SnSi5C6 (C222)

The starting structure is that of SiC (F-43m), with 1/6 of the Si replaced by Sn in one ordered arrangement.

Method
We optimised the atoms and lattice with plane-wave r2SCAN in VASP, keeping the symmetry. We then ran the hybrid HSE06 (VASP) on the result. For comparison we relaxed it with PBEsol (VASP).

Computing times, on virtual CPUs of a shared Intel Xeon server
Method | k-points | One run
r2SCAN (VASP) | 6×6×5 | 4.7 min on 1 CPU
PBEsol (VASP) | 6×6×5 | 2 min on 1 CPU
r2SCAN+rVV10 (VASP) | 6×6×5 | 8.3 min on 1 CPU
RS-DDH (VASP) | 3×3×3 | 6.8 min on 2 CPUs
HSE06 (VASP) | 3×3×3 | 3.3 min on 4 CPUs
One run is the wall time to compute the 12-atom cell from scratch, at fixed geometry with those k-points, plus any analysis of its bands, orbitals and charges, which differs between methods. One run of RS-DDH (VASP) leaves out the run for its permittivity.

The formation energy's elemental references include diamond-cubic C. The thermal expansion is from quasi-harmonic theory to first order, for the perfect crystal. Against 74 measured crystals, r2SCAN's mean coefficient was typically 10% off, and one time in ten 30% or more. PBEsol's was no worse, at 9% and 21%. The phonons were computed in supercells, with k-meshes of their own. The learned potential's expansion is only a rough guide: typically 10% off PBEsol's, and at times a third or more.

Structure
The crystal is orthorhombic (C222). Its primitive cell in POSCAR format:
SnSi5C6
1.0
2.2355 -6.6912 0
2.2355 6.6912 0
0 0 4.4696
C Si Sn
6 5 1
Direct
0.1373 0.32 0.7724
0.68 0.8627 0.2276
0.5 0 0.7422
0 0.5 0.2578
0.8627 0.68 0.7724
0.32 0.1373 0.2276
0.6707 0.3293 0
0.1692 0.8308 0.5
0 0 0
0.3293 0.6707 0
0.8308 0.1692 0.5
0.5 0.5 0.5

Stability
At 0 K, r2SCAN finds no imaginary vibration at the zone centre.

Properties
Band gap (eV): r2SCAN gives 1.75, HSE06 gives 2.26, PBEsol gives 1.32
Formation energy (eV/atom): r2SCAN gives −0.121, PBEsol gives −0.048
Volume per atom (Å³): r2SCAN gives 11.14, PBEsol gives 11.14
Mean linear thermal expansion coefficient at 300 K (10⁻⁶/K): r2SCAN gives 2.67, PBEsol gives 2.66

In r2SCAN the gap is indirect; the valence edge is mainly C p; the conduction edge is mainly Si p and C s.